Relaxed structures: WN

In WN, a fraction x of the N atoms was replaced by P. Every composition used one cell of 6 atoms with 3 of these sites, and the atoms and the lattice relaxed.

WN (P-6m2), relaxed in PBEsol (VASP):
{"group": "P-6m2", "cell": {"a": 2.844, "c": 2.883}, "sites": [["N", "1d", "1/3", "2/3", 0.5], ["W", "1a", 0, 0, 0]]}

WN (P-6m2), relaxed in r2SCAN-L (VASP):
{"group": "P-6m2", "cell": {"a": 2.865, "c": 2.913}, "sites": [["N", "1d", "1/3", "2/3", 0.5], ["W", "1a", 0, 0, 0]]}

W3PN2 (R32), unstable to distortion according to a learned potential, relaxed in r2SCAN-L (VASP):
{"group": "R32", "cell": {"a": 5.261, "c": 9.042}, "sites": [["N", "6c", 0, 0, 0.1571], ["P", "3b", 0, 0, 0.5], ["W", "9d", 0, 0.6903, 0]]}

WP (P-6m2), relaxed in PBEsol (VASP):
{"group": "P-6m2", "cell": {"a": 3.213, "c": 3.194}, "sites": [["P", "1d", "1/3", "2/3", 0.5], ["W", "1a", 0, 0, 0]]}

WP (P-6m2), relaxed in r2SCAN-L (VASP):
{"group": "P-6m2", "cell": {"a": 3.246, "c": 3.208}, "sites": [["P", "1d", "1/3", "2/3", 0.5], ["W", "1a", 0, 0, 0]]}
